Relaxed structures: W4SeTe7

One point defect at a time was put into W4SeTe7: Se-on-Te antisite (site 3 of 7); W vacancy (site 2 of 4); O interstitial. The perfect cell has 24 atoms. Its lattice was held, and the atoms relaxed.

W4SeTe7 (Cm), relaxed in r2SCAN+rVV10:
{"group": "Cm", "cell": {"a": 28.909, "b": 3.507, "c": 6.074, "beta": 102.09}, "sites": [["Se", "2a", 0.3164, 0.5, 0.4842], ["Te", "2a", 0.0615, 0, 0.3947], ["Te", "2a", 0.0618, 0.5, 0.8948], ["Te", "2a", 0.1897, 0.5, 0.0234], ["Te", "2a", 0.19, 0, 0.5217], ["Te", "2a", 0.3093, 0, 0.9758], ["Te", "2a", 0.4359, 0, 0.1016], ["Te", "2a", 0.4384, 0.5, 0.6066], ["W", "2a", 0.1256, 0.5, 0.2926], ["W", "2a", 0.1258, 0, 0.7913], ["W", "2a", 0.3728, 0.5, 0.2142], ["W", "2a", 0.3728, 0, 0.699]]}

A neutral Se-on-Te antisite (site 3 of 7) in W4SeTe7 (Cm), 24-atom cell, relaxed in r2SCAN+rVV10:
24
Lattice="-1.2334 -3.5073 5.9477 1.2334 -3.5073 -5.9477 14.4543 1.7537 -0.0945" pbc="T T T"
W 11.714 -1.714 -4.777
Te 2.54 -3.508 -3.607
Se 9.752 -1.757 -3.138
Te 6.102 -3.507 -2.868
Te 13.108 -1.76 -2.44
W 11.111 0 -1.871
W 11.104 -3.508 -1.825
W 3.907 -3.506 -1.26
Te 1.932 -5.262 -0.632
Te 1.93 -1.752 -0.632
Se 9.136 -3.507 -0.169
Te 8.942 0 -0.206
Te 5.476 -5.255 0.107
Te 5.477 -1.759 0.107
Te 12.494 -3.507 0.523
Te 12.423 0 0.516
W 10.48 -1.794 1.17
W 3.289 -5.265 1.721
W 3.29 -1.75 1.721
Te 1.313 -3.507 2.344
Se 8.518 -1.751 2.81
Te 4.862 -3.507 3.072
Te 11.875 -1.748 3.508
W 2.68 -3.508 4.693

A neutral Se-on-Te antisite (site 3 of 7) in W4SeTe7 (Cm), 24-atom cell, relaxed in rVV10:
24
Lattice="-1.2541 -3.5653 6.0445 1.2541 -3.5653 -6.0445 14.5037 1.7827 -0.1361" pbc="T T T"
W 11.764 -1.74 -4.885
Te 2.534 -3.566 -3.676
Se 9.765 -1.786 -3.221
Te 6.161 -3.565 -2.923
Te 13.183 -1.789 -2.509
W 11.143 -3.565 -1.886
W 11.151 0 -1.934
W 3.926 -3.564 -1.291
Te 1.918 -5.35 -0.652
Te 1.915 -1.781 -0.652
Se 9.139 -3.565 -0.204
Te 8.948 0 -0.24
Te 5.522 -5.341 0.101
Te 5.523 -1.79 0.101
Te 12.559 -3.565 0.502
Te 12.485 0 0.494
W 10.509 -1.825 1.16
W 3.297 -5.353 1.741
W 3.298 -1.778 1.74
Te 1.287 -3.565 2.372
Se 8.511 -1.779 2.824
Te 4.898 -3.565 3.112
Te 11.929 -1.776 3.535
W 2.68 -3.566 4.76

A neutral W vacancy (site 2 of 4) in W4SeTe7 (Cm), 24-atom cell, relaxed in r2SCAN+rVV10:
23
Lattice="-1.2334 -3.5073 5.9477 1.2334 -3.5073 -5.9477 14.4543 1.7537 -0.0945" pbc="T T T"
W 11.725 -1.751 -4.699
Te 2.685 -3.505 -3.668
Se 9.766 -1.76 -3.086
Te 6.007 -3.505 -3.033
Te 13.144 -1.753 -2.379
W 11.13 -3.506 -1.818
W 11.123 -0.004 -1.821
Te 2.057 -5.306 -0.622
Te 2.054 -1.704 -0.622
Te 8.948 -3.507 -0.162
Te 8.955 -0.003 -0.145
Te 5.333 -5.289 0.046
Te 5.331 -1.726 0.044
Te 12.456 -3.517 0.558
Te 12.45 0.006 0.558
W 10.501 -1.76 1.245
W 3.256 -4.968 1.839
W 3.257 -2.041 1.838
Te 1.015 -3.504 2.235
Se 8.538 -1.751 2.859
Te 5.168 -3.505 3.077
Te 11.901 -1.758 3.574
W 2.752 -3.506 4.313

A neutral W vacancy (site 2 of 4) in W4SeTe7 (Cm), 24-atom cell, relaxed in rVV10:
23
Lattice="-1.2541 -3.5653 6.0445 1.2541 -3.5653 -6.0445 14.5037 1.7827 -0.1361" pbc="T T T"
W 11.776 -1.778 -4.801
Te 2.68 -3.563 -3.733
Se 9.78 -1.789 -3.166
Te 6.057 -3.563 -3.082
Te 13.223 -1.782 -2.445
W 11.172 -3.564 -1.879
W 11.165 -0.005 -1.881
Te 2.045 -5.384 -0.649
Te 2.043 -1.741 -0.649
Te 8.953 -3.565 -0.194
Te 8.961 -0.003 -0.173
Te 5.375 -5.37 0.032
Te 5.374 -1.76 0.029
Te 12.521 -3.576 0.538
Te 12.513 0.007 0.539
W 10.532 -1.79 1.239
W 3.264 -5.055 1.855
W 3.264 -2.072 1.854
Te 0.987 -3.563 2.26
Se 8.533 -1.78 2.876
Te 5.206 -3.563 3.113
Te 11.957 -1.787 3.606
W 2.75 -3.564 4.375

A neutral O interstitial in W4SeTe7 (Cm), 24-atom cell, relaxed in r2SCAN+rVV10:
25
Lattice="-1.2334 -3.5073 5.9477 1.2334 -3.5073 -5.9477 14.4543 1.7537 -0.0945" pbc="T T T"
O 4.622 -3.507 -5.164
W 11.655 -1.753 -4.676
Te 2.368 -3.507 -3.495
Se 9.691 -1.754 -3.061
Te 6.041 -3.507 -2.744
Te 13.067 -1.753 -2.355
W 11.058 -3.507 -1.794
W 11.057 -0.001 -1.794
W 3.814 -3.508 -1.207
Te 1.783 -5.198 -0.622
Te 1.783 -1.817 -0.621
Te 8.882 -3.507 -0.135
Te 8.883 0 -0.132
Te 5.431 -5.202 0.144
Te 5.43 -1.813 0.144
Te 12.384 -3.508 0.588
Te 12.383 0.001 0.588
W 10.423 -1.755 1.272
W 3.178 -5.215 1.803
W 3.178 -1.799 1.803
Te 1.15 -3.507 2.388
Se 8.458 -1.753 2.887
Te 4.816 -3.507 3.141
Te 11.832 -1.754 3.594
W 2.584 -3.508 4.696

A neutral O interstitial in W4SeTe7 (Cm), 24-atom cell, relaxed in rVV10:
25
Lattice="-1.2541 -3.5653 6.0445 1.2541 -3.5653 -6.0445 14.5037 1.7827 -0.1361" pbc="T T T"
O 4.652 -3.565 -5.257
W 11.706 -1.782 -4.78
Te 2.358 -3.565 -3.564
Se 9.704 -1.784 -3.142
Te 6.102 -3.565 -2.798
Te 13.141 -1.782 -2.423
W 11.099 -3.565 -1.856
W 11.097 -0.001 -1.856
W 3.834 -3.565 -1.239
Te 1.766 -5.283 -0.642
Te 1.766 -1.847 -0.642
Te 8.889 -3.565 -0.167
Te 8.889 -0.001 -0.163
Te 5.476 -5.288 0.139
Te 5.476 -1.842 0.139
Te 12.447 -3.566 0.567
Te 12.445 0.001 0.567
W 10.453 -1.784 1.265
W 3.185 -5.305 1.823
W 3.185 -1.826 1.823
Te 1.126 -3.565 2.418
Se 8.451 -1.782 2.902
Te 4.849 -3.565 3.182
Te 11.886 -1.784 3.624
W 2.581 -3.565 4.766
